Relaxed structures: TaRu

In TaRu, a fraction x of the Ta atoms was replaced by Nb. Every composition used one cell of 8 atoms with 4 of these sites, and the atoms and the lattice relaxed.

TaRu (Cmmm), relaxed in TM (VASP):
{"group": "Cmmm", "cell": {"a": 6.122, "b": 6.765, "c": 3.028}, "sites": [["Ru", "4j", 0, 0.2705, 0.5], ["Ta", "4g", 0.2362, 0, 0]]}

Ta3NbRu4 (Imm2), relaxed in PBEsol (our DFT code):
{"group": "Imm2", "cell": {"a": 6.029, "b": 6.734, "c": 6.101}, "sites": [["Nb", "2a", 0, 0, 0.7654], ["Ru", "8e", 0.2497, 0.2289, 0.4998], ["Ta", "2a", 0, 0, 0.2356], ["Ta", "2b", 0, 0.5, 0.2635], ["Ta", "2b", 0, 0.5, 0.7362]]}

TaNbRu2 (Imma), relaxed in PBEsol (our DFT code):
{"group": "Imma", "cell": {"a": 6.03, "b": 6.727, "c": 6.105}, "sites": [["Nb", "4e", 0, 0.25, 0.9846], ["Ru", "8g", 0.25, 0.0215, 0.25], ["Ta", "4e", 0, 0.25, 0.514]]}

TaNbRu2 (Imma), relaxed in TM (VASP):
{"group": "Imma", "cell": {"a": 6.063, "b": 6.75, "c": 6.128}, "sites": [["Nb", "4e", 0, 0.25, 0.9849], ["Ru", "8g", 0.25, 0.0209, 0.25], ["Ta", "4e", 0, 0.25, 0.5137]]}

TaNbRu2 (Imma), relaxed in HSE06 (our DFT code):
{"group": "Imma", "cell": {"a": 6.041, "b": 6.775, "c": 6.099}, "sites": [["Nb", "4e", 0, 0.25, 0.9841], ["Ru", "8g", 0.25, 0.0245, 0.25], ["Ta", "4e", 0, 0.25, 0.5146]]}

TaNb3Ru4 (Imm2), relaxed in PBEsol (our DFT code):
{"group": "Imm2", "cell": {"a": 6.026, "b": 6.727, "c": 6.107}, "sites": [["Nb", "2a", 0, 0, 0.2342], ["Nb", "2a", 0, 0, 0.7663], ["Nb", "2b", 0, 0.5, 0.735], ["Ru", "8e", 0.2496, 0.228, 0.5002], ["Ta", "2b", 0, 0.5, 0.2639]]}

NbRu (Cmmm), relaxed in TM (VASP):
{"group": "Cmmm", "cell": {"a": 6.13, "b": 6.75, "c": 3.029}, "sites": [["Nb", "4g", 0.2347, 0, 0], ["Ru", "4j", 0, 0.2717, 0.5]]}
